Relaxed structures: AuCu3

In AuCu3, one Cu atom in 24 was replaced by Al, Ga or In. All runs used one cell of 32 atoms, in which the atoms and the lattice relaxed.

Al substituting for Cu in AuCu3 (Pm-3m), 1 in 24, relaxed in r2SCAN:
{"group": "P4/mmm", "cell": {"a": 7.486, "c": 7.481}, "sites": [["Al", "1a", 0, 0, 0], ["Au", "4j", 0.2494, 0.2494, 0], ["Au", "4k", 0.2512, 0.2512, 0.5], ["Cu", "1b", 0, 0, 0.5], ["Cu", "1c", 0.5, 0.5, 0], ["Cu", "1d", 0.5, 0.5, 0.5], ["Cu", "2e", 0, 0.5, 0.5], ["Cu", "2f", 0, 0.5, 0], ["Cu", "8s", 0, 0.2508, 0.2527], ["Cu", "8t", 0.2509, 0.5, 0.2496]]}

Al substituting for Cu in AuCu3 (Pm-3m), 1 in 24, relaxed in PBEsol:
{"group": "P4/mmm", "cell": {"a": 7.449, "c": 7.432}, "sites": [["Al", "1a", 0, 0, 0], ["Au", "4j", 0.2496, 0.2496, 0], ["Au", "4k", 0.2512, 0.2512, 0.5], ["Cu", "1b", 0, 0, 0.5], ["Cu", "1c", 0.5, 0.5, 0], ["Cu", "1d", 0.5, 0.5, 0.5], ["Cu", "2e", 0, 0.5, 0.5], ["Cu", "2f", 0, 0.5, 0], ["Cu", "8s", 0, 0.2512, 0.2526], ["Cu", "8t", 0.2509, 0.5, 0.2497]]}

Al substituting for Cu in AuCu3 (Pm-3m), 1 in 24, relaxed in HSE06:
{"group": "P4/mmm", "cell": {"a": 7.563, "c": 7.55}, "sites": [["Al", "1a", 0, 0, 0], ["Au", "4j", 0.2486, 0.2486, 0], ["Au", "4k", 0.2516, 0.2516, 0.5], ["Cu", "1b", 0, 0, 0.5], ["Cu", "1c", 0.5, 0.5, 0], ["Cu", "1d", 0.5, 0.5, 0.5], ["Cu", "2e", 0, 0.5, 0.5], ["Cu", "2f", 0, 0.5, 0], ["Cu", "8s", 0, 0.2496, 0.2531], ["Cu", "8t", 0.2503, 0.5, 0.249]]}

Ga substituting for Cu in AuCu3 (Pm-3m), 1 in 24, relaxed in r2SCAN:
{"group": "P4/mmm", "cell": {"a": 7.513, "c": 7.442}, "sites": [["Au", "4j", 0.2518, 0.2518, 0], ["Au", "4k", 0.2505, 0.2505, 0.5], ["Cu", "1b", 0, 0, 0.5], ["Cu", "1c", 0.5, 0.5, 0], ["Cu", "1d", 0.5, 0.5, 0.5], ["Cu", "2e", 0, 0.5, 0.5], ["Cu", "2f", 0, 0.5, 0], ["Cu", "8s", 0, 0.2516, 0.2519], ["Cu", "8t", 0.2502, 0.5, 0.2506], ["Ga", "1a", 0, 0, 0]]}

Ga substituting for Cu in AuCu3 (Pm-3m), 1 in 24, relaxed in PBEsol:
{"group": "P4/mmm", "cell": {"a": 7.471, "c": 7.399}, "sites": [["Au", "4j", 0.2516, 0.2516, 0], ["Au", "4k", 0.2505, 0.2505, 0.5], ["Cu", "1b", 0, 0, 0.5], ["Cu", "1c", 0.5, 0.5, 0], ["Cu", "1d", 0.5, 0.5, 0.5], ["Cu", "2e", 0, 0.5, 0.5], ["Cu", "2f", 0, 0.5, 0], ["Cu", "8s", 0, 0.2518, 0.2519], ["Cu", "8t", 0.2504, 0.5, 0.2505], ["Ga", "1a", 0, 0, 0]]}

Ga substituting for Cu in AuCu3 (Pm-3m), 1 in 24, relaxed in HSE06:
{"group": "P4/mmm", "cell": {"a": 7.58, "c": 7.532}, "sites": [["Au", "4j", 0.2513, 0.2513, 0], ["Au", "4k", 0.2509, 0.2509, 0.5], ["Cu", "1b", 0, 0, 0.5], ["Cu", "1c", 0.5, 0.5, 0], ["Cu", "1d", 0.5, 0.5, 0.5], ["Cu", "2e", 0, 0.5, 0.5], ["Cu", "2f", 0, 0.5, 0], ["Cu", "8s", 0, 0.2504, 0.2523], ["Cu", "8t", 0.2496, 0.5, 0.2501], ["Ga", "1a", 0, 0, 0]]}

In substituting for Cu in AuCu3 (Pm-3m), 1 in 24, relaxed in r2SCAN:
{"group": "P4/mmm", "cell": {"a": 7.571, "c": 7.443}, "sites": [["Au", "4j", 0.257, 0.257, 0], ["Au", "4k", 0.2501, 0.2501, 0.5], ["Cu", "1b", 0, 0, 0.5], ["Cu", "1c", 0.5, 0.5, 0], ["Cu", "1d", 0.5, 0.5, 0.5], ["Cu", "2e", 0, 0.5, 0.5], ["Cu", "2f", 0, 0.5, 0], ["Cu", "8s", 0, 0.2602, 0.2545], ["Cu", "8t", 0.2517, 0.5, 0.253], ["In", "1a", 0, 0, 0]]}

In substituting for Cu in AuCu3 (Pm-3m), 1 in 24, relaxed in PBEsol:
{"group": "P4/mmm", "cell": {"a": 7.529, "c": 7.392}, "sites": [["Au", "4j", 0.2569, 0.2569, 0], ["Au", "4k", 0.2501, 0.2501, 0.5], ["Cu", "1b", 0, 0, 0.5], ["Cu", "1c", 0.5, 0.5, 0], ["Cu", "1d", 0.5, 0.5, 0.5], ["Cu", "2e", 0, 0.5, 0.5], ["Cu", "2f", 0, 0.5, 0], ["Cu", "8s", 0, 0.2596, 0.2543], ["Cu", "8t", 0.2516, 0.5, 0.2529], ["In", "1a", 0, 0, 0]]}

In substituting for Cu in AuCu3 (Pm-3m), 1 in 24, relaxed in HSE06:
{"group": "P4/mmm", "cell": {"a": 7.634, "c": 7.54}, "sites": [["Au", "4j", 0.2568, 0.2568, 0], ["Au", "4k", 0.2507, 0.2507, 0.5], ["Cu", "1b", 0, 0, 0.5], ["Cu", "1c", 0.5, 0.5, 0], ["Cu", "1d", 0.5, 0.5, 0.5], ["Cu", "2e", 0, 0.5, 0.5], ["Cu", "2f", 0, 0.5, 0], ["Cu", "8s", 0, 0.2576, 0.2547], ["Cu", "8t", 0.2508, 0.5, 0.2525], ["In", "1a", 0, 0, 0]]}
